Relaxed structures: Nb2MoN3

Films of Nb2MoN3 with (100) faces were cut to different thicknesses. Each has the bulk's composition, and bare surfaces. Indices refer to the conventional cell of the ordered crystal (Cmcm). On the hexagonal axes of the simpler crystal in which Mo and Nb aren't told apart, (100) is of the type {11-20}. The in-plane lattice was held at the bulk's, and all atoms relaxed.

The (100) surface of Nb2MoN3 (Cmcm), 4.4 Å film, relaxed in LDA:
12
Lattice="5.4386 0 0 0 5.0708 0 0 0 15.92" pbc="T T F"
Nb 1.36 1.075 6.629
N 0 2.535 6.567
N 2.719 2.535 6.567
Nb 4.079 3.996 6.629
N 0 0 7.96
N 2.719 0 7.96
Mo 4.079 1.542 7.96
Mo 1.36 3.529 7.96
Nb 1.36 1.075 9.291
Nb 4.079 3.996 9.291
N 0 2.535 9.353
N 2.719 2.535 9.353

The (100) surface of Nb2MoN3 (Cmcm), 8.8 Å film, relaxed in LDA:
24
Lattice="5.4386 0 0 0 5.0708 0 0 0 20.2955" pbc="T T F"
Nb 1.36 1.031 6.621
N 0 2.535 6.577
N 2.719 2.535 6.577
Nb 4.079 4.04 6.621
Mo 4.079 1.61 7.927
Mo 1.36 3.46 7.927
N 0 0 7.992
N 2.719 0 7.992
Nb 1.36 0.853 9.446
N 0 2.535 9.403
N 2.719 2.535 9.403
Nb 4.079 4.217 9.446
Nb 4.079 1.682 10.85
Nb 1.36 3.389 10.85
N 0 0 10.892
N 2.719 0 10.892
N 0 2.535 12.304
N 2.719 2.535 12.304
Mo 1.36 0.925 12.368
Mo 4.079 4.146 12.368
N 0 0 13.718
N 2.719 0 13.718
Nb 4.079 1.505 13.674
Nb 1.36 3.566 13.674

The (100) surface of Nb2MoN3 (Cmcm), 13.1 Å film, relaxed in LDA:
36
Lattice="5.4386 0 0 0 5.0708 0 0 0 24.6709" pbc="T T F"
Nb 1.36 1.033 6.63
N 0 2.535 6.574
N 2.719 2.535 6.574
Nb 4.079 4.037 6.63
Mo 4.079 1.614 7.933
Mo 1.36 3.457 7.933
N 0 0 8
N 2.719 0 8
Nb 1.36 0.846 9.434
N 0 2.535 9.423
N 2.719 2.535 9.423
Nb 4.079 4.225 9.434
N 0 0 10.919
N 2.719 0 10.919
Nb 4.079 1.691 10.864
Nb 1.36 3.38 10.864
Mo 1.36 0.854 12.335
N 0 2.535 12.335
N 2.719 2.535 12.335
Mo 4.079 4.217 12.335
N 0 0 13.752
N 2.719 0 13.752
Nb 4.079 1.691 13.806
Nb 1.36 3.38 13.806
Nb 1.36 0.846 15.237
N 0 2.535 15.248
N 2.719 2.535 15.248
Nb 4.079 4.225 15.237
N 0 0 16.671
N 2.719 0 16.671
Mo 4.079 1.614 16.738
Mo 1.36 3.457 16.738
Nb 1.36 1.033 18.041
Nb 4.079 4.037 18.041
N 0 2.535 18.097
N 2.719 2.535 18.097
